Crystal record: Ti4WGa3 (P4/mmm)

Ti4WGa3 was derived from Ti4WZn3 (P4/mmm) by replacing Zn by Ga.

Method
r2SCAN: meta-GGA DFT (our DFT code), gave the structure
HSE06: hybrid DFT (our DFT code), at the r2SCAN geometry
PBEsol: plane-wave DFT (our DFT code), relaxed for itself

Computing times, on virtual CPUs of a shared AMD EPYC server
Method | k-points | One run
r2SCAN (our DFT code) | 12×12×3 | 53 s on 1 CPU
PBEsol (our DFT code) | 12×12×3 | 41 s on 1 CPU
TPSS (VASP) | 12×12×3 | not given
HSE06 (our DFT code) | 10×10×3 | 37 s on 6 CPUs
One run is the wall time to compute the 8-atom cell from scratch, at fixed geometry with those k-points, plus any analysis of its bands, orbitals and charges, which differs between methods.

HSE06 tends to make a metal's bands too wide and its moments too large, so a GGA is often nearer to measurement. The density of states is a broadened average over interpolated bands, and can be 20% or more from the value at the Fermi level itself.

Structure
The crystal is tetragonal (P4/mmm). Its primitive cell in JSON:
{"lattice_angstrom": [[3.2847, 0.0, 0.0], [0.0, 3.2847, 0.0], [0.0, 0.0, 11.595]], "species": ["Ti", "Ti", "Ti", "Ti", "Ga", "Ga", "Ga", "W"], "fractional": [[0.0, 0.0, 0.1263], [0.0, 0.0, 0.8737], [0.0, 0.0, 0.3803], [0.0, 0.0, 0.6197], [0.5, 0.5, 0.5], [0.5, 0.5, 0.2497], [0.5, 0.5, 0.7503], [0.5, 0.5, 0.0]]}

Properties
Property | Method and value
Formation energy (eV/atom) | r2SCAN gives −0.398, PBEsol gives −0.399
Volume per atom (Å³) | r2SCAN gives 15.64, PBEsol gives 15.30
Density of states at E_F (states/eV per atom) | r2SCAN gives 0.57, HSE06 gives 0.34, PBEsol gives 0.70
Highest phonon at Γ (cm⁻¹) | PBEsol gives 285

It has no band gap in r2SCAN, and the states at the Fermi level are mainly Ti d. It has none in HSE06 either.

Stability
At 0 K, PBEsol finds an imaginary vibration in a supercell of 256 atoms, which may only come from too few k-points.